Relaxed structures: Sr3In2P4

The amount of Tl in Sr3In2P4 was varied, by putting it in place of one In atom in cells of 36 and 18 atoms. In each cell the atoms and the lattice relaxed.

Sr3In2P4 (Pnnm), relaxed in HSE06:
{"group": "Pnnm", "cell": {"a": 6.94, "b": 16.301, "c": 4.294}, "sites": [["In", "4g", 0.1313, 0.4153, 0], ["P", "4g", 0.2377, 0.5675, 0], ["P", "4g", 0.2498, 0.3348, 0.5], ["Sr", "2a", 0, 0, 0], ["Sr", "4g", 0.2067, 0.6988, 0.5]]}

Sr3In2P4 (Pnnm), relaxed in PBEsol:
{"group": "Pnnm", "cell": {"a": 6.779, "b": 16.179, "c": 4.28}, "sites": [["In", "4g", 0.1357, 0.4143, 0], ["P", "4g", 0.2406, 0.5682, 0], ["P", "4g", 0.2422, 0.8333, 0], ["Sr", "2a", 0, 0, 0], ["Sr", "4g", 0.2081, 0.6986, 0.5]]}

Sr3In2P4 (Pnnm), relaxed in r2SCAN:
{"group": "Pnnm", "cell": {"a": 6.923, "b": 16.346, "c": 4.306}, "sites": [["In", "4g", 0.1323, 0.415, 0], ["P", "4g", 0.2377, 0.5674, 0], ["P", "4g", 0.2485, 0.8344, 0], ["Sr", "2a", 0, 0, 0], ["Sr", "4g", 0.2088, 0.6986, 0.5]]}

Tl substituting for In in Sr3In2P4 (Pnnm), 12.5% Tl, relaxed in HSE06:
36
Lattice="-6.9271 0.0043 -4.303 6.9271 -0.0043 -4.303 0.0102 -16.3228 0" pbc="T T T"
P 1.827 -15.229 -6.458
In -2.538 -14.936 -6.452
Sr -1.432 -11.396 -6.458
P -1.733 -5.459 -6.451
In 2.554 -1.386 -6.457
P -1.814 -1.099 -6.453
P 1.766 -10.884 -6.418
Sr -3.469 -8.154 -6.441
Sr 1.436 -4.912 -6.446
P -1.72 -13.622 -4.303
P 5.21 -13.63 -4.303
Sr -4.896 -13.076 -4.303
Sr 2.03 -13.108 -4.303
Tl -6 -9.561 -4.303
In 0.926 -9.55 -4.303
P -1.636 -9.26 -4.303
P 5.248 -9.252 -4.303
P 1.654 -7.063 -4.303
P -5.28 -7.021 -4.303
In -0.906 -6.775 -4.303
In 6.007 -6.773 -4.303
Sr -2.031 -3.242 -4.303
Sr 4.906 -3.243 -4.303
P -5.198 -2.695 -4.303
P 1.736 -2.695 -4.303
Sr 0.001 -0.005 -4.303
In -2.538 -14.936 -2.154
P 1.766 -10.884 -2.188
Sr -3.469 -8.154 -2.165
P -1.733 -5.459 -2.155
Sr 1.436 -4.912 -2.16
P -1.814 -1.099 -2.153
P 1.827 -15.229 -2.147
Sr -1.432 -11.396 -2.148
In 2.554 -1.386 -2.149
Sr -0.001 -0.001 0

Tl substituting for In in Sr3In2P4 (Pnnm), 12.5% Tl, relaxed in PBEsol:
36
Lattice="-6.7676 0.0041 -4.2895 6.7676 -0.0041 -4.2895 0.0096 -16.1988 0" pbc="T T T"
P 1.765 -15.104 -6.439
In -2.452 -14.807 -6.432
Sr -1.408 -11.306 -6.438
P 1.783 -10.829 -6.395
Sr -3.39 -8.092 -6.418
P -1.747 -5.392 -6.431
Sr 1.412 -4.878 -6.425
In 2.466 -1.392 -6.437
P -1.753 -1.1 -6.433
P -1.627 -13.493 -4.289
P 5.143 -13.501 -4.289
Sr -4.793 -12.98 -4.289
Sr 1.973 -13.014 -4.289
Tl -5.835 -9.505 -4.289
In 0.937 -9.494 -4.289
P -1.614 -9.199 -4.289
P 5.1 -9.191 -4.289
P -5.141 -6.954 -4.289
P 1.637 -7 -4.289
In -0.913 -6.707 -4.289
In 5.837 -6.705 -4.289
Sr -1.975 -3.214 -4.289
Sr 4.802 -3.215 -4.289
P -5.133 -2.7 -4.289
P 1.642 -2.699 -4.289
Sr 0.001 -0.005 -4.289
P 1.783 -10.829 -2.184
Sr -3.39 -8.092 -2.161
Sr 1.412 -4.878 -2.154
P 1.765 -15.104 -2.14
In -2.452 -14.807 -2.147
Sr -1.408 -11.306 -2.141
P -1.747 -5.392 -2.148
In 2.466 -1.392 -2.142
P -1.753 -1.1 -2.146
Sr -0.001 -0.002 0

Tl substituting for In in Sr3In2P4 (Pnnm), 12.5% Tl, relaxed in r2SCAN:
36
Lattice="-6.9085 0.0048 -4.3165 6.9085 -0.0048 -4.3165 0.0114 -16.3696 0" pbc="T T T"
P 1.824 -15.276 -6.479
In -2.523 -14.974 -6.472
Sr -1.442 -11.424 -6.479
Sr -3.461 -8.177 -6.46
P -1.741 -5.467 -6.471
Sr 1.446 -4.929 -6.465
In 2.54 -1.395 -6.477
P -1.809 -1.099 -6.473
P 1.779 -10.927 -6.432
P -1.702 -13.654 -4.316
P 5.211 -13.663 -4.316
Sr 2.011 -13.153 -4.316
Sr -4.897 -13.116 -4.316
Tl -5.975 -9.595 -4.316
In 0.932 -9.583 -4.316
P -1.631 -9.284 -4.316
P 5.229 -9.274 -4.316
P 1.649 -7.087 -4.316
P -5.265 -7.037 -4.316
In -0.911 -6.789 -4.316
In 5.984 -6.787 -4.316
Sr -2.011 -3.247 -4.316
Sr 4.908 -3.249 -4.316
P -5.197 -2.709 -4.316
P 1.719 -2.709 -4.316
Sr 0.001 -0.006 -4.316
P 1.824 -15.276 -2.153
In -2.523 -14.974 -2.161
Sr -1.442 -11.424 -2.154
P 1.779 -10.927 -2.201
Sr -3.461 -8.177 -2.173
P -1.741 -5.467 -2.162
Sr 1.446 -4.929 -2.168
In 2.54 -1.395 -2.156
P -1.809 -1.099 -2.16
Sr -0.001 -0.002 0

Tl substituting for In in Sr3In2P4 (Pnnm), 25% Tl, relaxed in HSE06:
18
Lattice="0 0 4.3142 6.9123 -0.0084 0 -0.0199 16.3376 0" pbc="T T T"
P 5.193 2.695 0
Sr 2.009 3.218 0
Tl 0.923 6.759 0
P 5.228 7.074 0
P 1.631 9.305 0
In 5.977 9.557 0
Sr 4.873 13.088 0
P 1.706 13.638 0
Sr -0.019 16.331 0
P 1.813 1.09 2.157
In 4.374 1.382 2.157
Sr 5.466 4.93 2.157
P 1.781 5.417 2.157
Sr 3.426 8.175 2.157
P 5.159 10.871 2.157
Sr 1.413 11.429 2.157
In 2.527 14.948 2.157
P 5.085 15.23 2.157

Tl substituting for In in Sr3In2P4 (Pnnm), 25% Tl, relaxed in PBEsol:
18
Lattice="0 0 4.3022 6.7519 -0.008 0 -0.0186 16.2114 0" pbc="T T T"
P 5.126 2.7 0
Sr 1.954 3.19 0
Tl 0.932 6.689 0
P 5.085 7.009 0
P 1.614 9.248 0
In 5.809 9.5 0
Sr 4.767 12.989 0
P 1.612 13.509 0
Sr -0.019 16.205 0
P 1.751 1.092 2.151
In 4.301 1.388 2.151
Sr 5.335 4.895 2.151
P 1.803 5.346 2.151
Sr 3.346 8.112 2.151
P 4.985 10.812 2.151
Sr 1.387 11.339 2.151
In 2.439 14.816 2.151
P 4.987 15.102 2.151

Tl substituting for In in Sr3In2P4 (Pnnm), 25% Tl, relaxed in r2SCAN:
18
Lattice="0 0 4.3284 6.8946 -0.0096 0 -0.0227 16.3846 0" pbc="T T T"
P 5.193 2.709 0
Sr 1.989 3.221 0
Tl 0.928 6.771 0
P 5.208 7.097 0
P 1.624 9.335 0
In 5.952 9.589 0
Sr 4.871 13.128 0
P 1.687 13.672 0
Sr -0.022 16.378 0
P 1.81 1.089 2.164
In 4.371 1.39 2.164
Sr 5.439 4.948 2.164
P 1.796 5.417 2.164
Sr 3.412 8.198 2.164
P 5.13 10.909 2.164
Sr 1.419 11.461 2.164
In 2.512 14.986 2.164
P 5.07 15.276 2.164
